Relaxed structures: TiNiSi4

In TiNiSi4, one Ni atom in 4 was replaced by Al, Co or Pd. All runs used one cell of 24 atoms, in which the atoms and the lattice relaxed.

Al substituting for Ni in TiNiSi4 (R-3m), 1 in 4, relaxed in PBEsol (VASP):
{"group": "R-3m", "cell": {"a": 7.337, "c": 23.152}, "sites": [["Al", "3a", 0, 0, 0], ["Ni", "9e", 0, 0.5, 0], ["Si", "6c", 0, 0, 0.1041], ["Si", "6c", 0, 0, 0.3789], ["Si", "18h", 0.0068, 0.5034, 0.1018], ["Si", "18h", 0.0128, 0.5064, 0.3847], ["Ti", "3b", 0, 0, 0.5], ["Ti", "9d", 0, 0.5, 0.5]]}

Co substituting for Ni in TiNiSi4 (R-3m), 1 in 4, relaxed in PBEsol (VASP):
{"group": "R-3m", "cell": {"a": 7.269, "c": 22.674}, "sites": [["Co", "3a", 0, 0, 0], ["Ni", "9e", 0, 0.5, 0], ["Si", "6c", 0, 0, 0.1005], ["Si", "6c", 0, 0, 0.3786], ["Si", "18h", 0.0017, 0.5008, 0.8997], ["Si", "18h", 0.004, 0.502, 0.622], ["Ti", "3b", 0, 0, 0.5], ["Ti", "9d", 0, 0.5, 0.5]]}

Pd substituting for Ni in TiNiSi4 (R-3m), 1 in 4, relaxed in PBEsol (VASP):
{"group": "R-3m", "cell": {"a": 7.323, "c": 22.947}, "sites": [["Ni", "9e", 0, 0.5, 0], ["Pd", "3a", 0, 0, 0], ["Si", "6c", 0, 0, 0.1043], ["Si", "6c", 0, 0, 0.3782], ["Si", "18h", 0.0047, 0.5024, 0.101], ["Si", "18h", 0.0086, 0.5043, 0.3833], ["Ti", "3b", 0, 0, 0.5], ["Ti", "9d", 0, 0.5, 0.5]]}
